Relaxed structures: TaMo4

In TaMo4, one Mo atom in 20 (8-fold site) was replaced by Mn, Nb or W. All runs used one cell of 25 atoms, in which the atoms and the lattice relaxed.

TaMo4 (I4/mmm), relaxed in r2SCAN+rVV10:
{"group": "I4/mmm", "cell": {"a": 3.165, "c": 15.908}, "sites": [["Mo", "4e", 0, 0, 0.1996], ["Mo", "4e", 0, 0, 0.3966], ["Ta", "2a", 0, 0, 0]]}

Mn substituting for Mo (8-fold site) in TaMo4 (I4/mmm), 1 in 20, spin-polarized, relaxed in r2SCAN:
{"group": "I4", "cell": {"a": 7.085, "c": 15.908}, "sites": [["Mn", "2a", 0, 0, 0.2012], ["Mo", "2a", 0, 0, 0.0054], ["Mo", "2a", 0, 0, 0.5993], ["Mo", "2a", 0, 0, 0.7967], ["Mo", "8c", 0.1003, 0.3004, 0.0995], ["Mo", "8c", 0.1005, 0.3012, 0.2964], ["Mo", "8c", 0.1006, 0.2997, 0.5033], ["Mo", "8c", 0.1034, 0.3006, 0.7004], ["Ta", "2a", 0, 0, 0.3982], ["Ta", "8c", 0.1008, 0.3, 0.9002]]}

Mn substituting for Mo (8-fold site) in TaMo4 (I4/mmm), 1 in 20, spin-polarized, relaxed in PBEsol:
{"group": "I4", "cell": {"a": 7.028, "c": 15.777}, "sites": [["Mn", "2a", 0, 0, 0.2015], ["Mo", "2a", 0, 0, 0.005], ["Mo", "2a", 0, 0, 0.5995], ["Mo", "2a", 0, 0, 0.7968], ["Mo", "8c", 0.0992, 0.2986, 0.2957], ["Mo", "8c", 0.0993, 0.2984, 0.1003], ["Mo", "8c", 0.1006, 0.2999, 0.5033], ["Mo", "8c", 0.1021, 0.3008, 0.7002], ["Ta", "2a", 0, 0, 0.3988], ["Ta", "8c", 0.1008, 0.3002, 0.9001]]}

Mn substituting for Mo (8-fold site) in TaMo4 (I4/mmm), 1 in 20, spin-polarized, relaxed in r2SCAN+rVV10:
{"group": "I4", "cell": {"a": 7.067, "c": 15.867}, "sites": [["Mn", "2a", 0, 0, 0.4013], ["Mo", "2a", 0, 0, 0.2053], ["Mo", "2a", 0, 0, 0.7993], ["Mo", "2a", 0, 0, 0.9967], ["Mo", "8c", 0.1002, 0.3003, 0.2996], ["Mo", "8c", 0.1004, 0.301, 0.4964], ["Mo", "8c", 0.1006, 0.2997, 0.7032], ["Mo", "8c", 0.1033, 0.3006, 0.9004], ["Ta", "2a", 0, 0, 0.5983], ["Ta", "8c", 0.1008, 0.3, 0.1002]]}

Nb substituting for Mo (8-fold site) in TaMo4 (I4/mmm), 1 in 20, relaxed in r2SCAN:
{"group": "I4", "cell": {"a": 7.106, "c": 15.969}, "sites": [["Mo", "2a", 0, 0, 0.003], ["Mo", "2a", 0, 0, 0.5996], ["Mo", "2a", 0, 0, 0.7965], ["Mo", "8c", 0.0996, 0.3, 0.5035], ["Mo", "8c", 0.0997, 0.2997, 0.7005], ["Mo", "8c", 0.1009, 0.3015, 0.099], ["Mo", "8c", 0.1012, 0.3018, 0.2972], ["Nb", "2a", 0, 0, 0.2002], ["Ta", "2a", 0, 0, 0.4001], ["Ta", "8c", 0.0994, 0.3, 0.8998]]}

Nb substituting for Mo (8-fold site) in TaMo4 (I4/mmm), 1 in 20, relaxed in PBEsol:
{"group": "I4", "cell": {"a": 7.06, "c": 15.86}, "sites": [["Mo", "2a", 0, 0, 0.0028], ["Mo", "2a", 0, 0, 0.5997], ["Mo", "2a", 0, 0, 0.7967], ["Mo", "8c", 0.0995, 0.2997, 0.7004], ["Mo", "8c", 0.0996, 0.3, 0.5034], ["Mo", "8c", 0.1008, 0.3014, 0.0991], ["Mo", "8c", 0.101, 0.3016, 0.2973], ["Nb", "2a", 0, 0, 0.2001], ["Ta", "2a", 0, 0, 0.4001], ["Ta", "8c", 0.0995, 0.3, 0.8999]]}

Nb substituting for Mo (8-fold site) in TaMo4 (I4/mmm), 1 in 20, relaxed in r2SCAN+rVV10:
{"group": "I4", "cell": {"a": 7.089, "c": 15.929}, "sites": [["Mo", "2a", 0, 0, 0.0029], ["Mo", "2a", 0, 0, 0.5996], ["Mo", "2a", 0, 0, 0.7966], ["Mo", "8c", 0.0996, 0.3, 0.5034], ["Mo", "8c", 0.0996, 0.2997, 0.7005], ["Mo", "8c", 0.1009, 0.3015, 0.099], ["Mo", "8c", 0.1011, 0.3018, 0.2973], ["Nb", "2a", 0, 0, 0.2002], ["Ta", "2a", 0, 0, 0.4001], ["Ta", "8c", 0.0994, 0.3, 0.8999]]}

W substituting for Mo (8-fold site) in TaMo4 (I4/mmm), 1 in 20, relaxed in r2SCAN:
{"group": "I4", "cell": {"a": 7.095, "c": 15.95}, "sites": [["Mo", "2a", 0, 0, 0.0036], ["Mo", "2a", 0, 0, 0.5995], ["Mo", "2a", 0, 0, 0.7966], ["Mo", "8c", 0.1, 0.3001, 0.0996], ["Mo", "8c", 0.1, 0.2999, 0.5034], ["Mo", "8c", 0.1001, 0.3003, 0.2966], ["Mo", "8c", 0.1005, 0.3, 0.7004], ["Ta", "2a", 0, 0, 0.3996], ["Ta", "8c", 0.0999, 0.2999, 0.9001], ["W", "2a", 0, 0, 0.2003]]}

W substituting for Mo (8-fold site) in TaMo4 (I4/mmm), 1 in 20, relaxed in PBEsol:
{"group": "I4", "cell": {"a": 7.052, "c": 15.835}, "sites": [["Mo", "2a", 0, 0, 0.0034], ["Mo", "2a", 0, 0, 0.5996], ["Mo", "2a", 0, 0, 0.7967], ["Mo", "8c", 0.1, 0.2999, 0.5033], ["Mo", "8c", 0.1, 0.3002, 0.0996], ["Mo", "8c", 0.1001, 0.3003, 0.2968], ["Mo", "8c", 0.1004, 0.2999, 0.7004], ["Ta", "2a", 0, 0, 0.3997], ["Ta", "8c", 0.0999, 0.2999, 0.9001], ["W", "2a", 0, 0, 0.2003]]}

W substituting for Mo (8-fold site) in TaMo4 (I4/mmm), 1 in 20, relaxed in r2SCAN+rVV10:
{"group": "I4", "cell": {"a": 7.078, "c": 15.911}, "sites": [["Mo", "2a", 0, 0, 0.0035], ["Mo", "2a", 0, 0, 0.5995], ["Mo", "2a", 0, 0, 0.7966], ["Mo", "8c", 0.1, 0.3001, 0.0996], ["Mo", "8c", 0.1, 0.2999, 0.5034], ["Mo", "8c", 0.1001, 0.3003, 0.2967], ["Mo", "8c", 0.1005, 0.3, 0.7004], ["Ta", "2a", 0, 0, 0.3996], ["Ta", "8c", 0.0999, 0.2999, 0.9001], ["W", "2a", 0, 0, 0.2003]]}
